Relaxed structures: Eu2SSe

In Eu2SSe, every S atom was replaced by O or Te. Each began in the structure of Eu2SSe, and the atoms and the lattice relaxed within its symmetry.

Eu2SSe (R-3m), spin-polarized, relaxed in PBE (VASP):
{"group": "R-3m", "cell": {"a": 4.216, "c": 20.698}, "sites": [["Eu", "6c", 0, 0, 0.2465], ["S", "3b", 0, 0, 0.5], ["Se", "3a", 0, 0, 0]]}
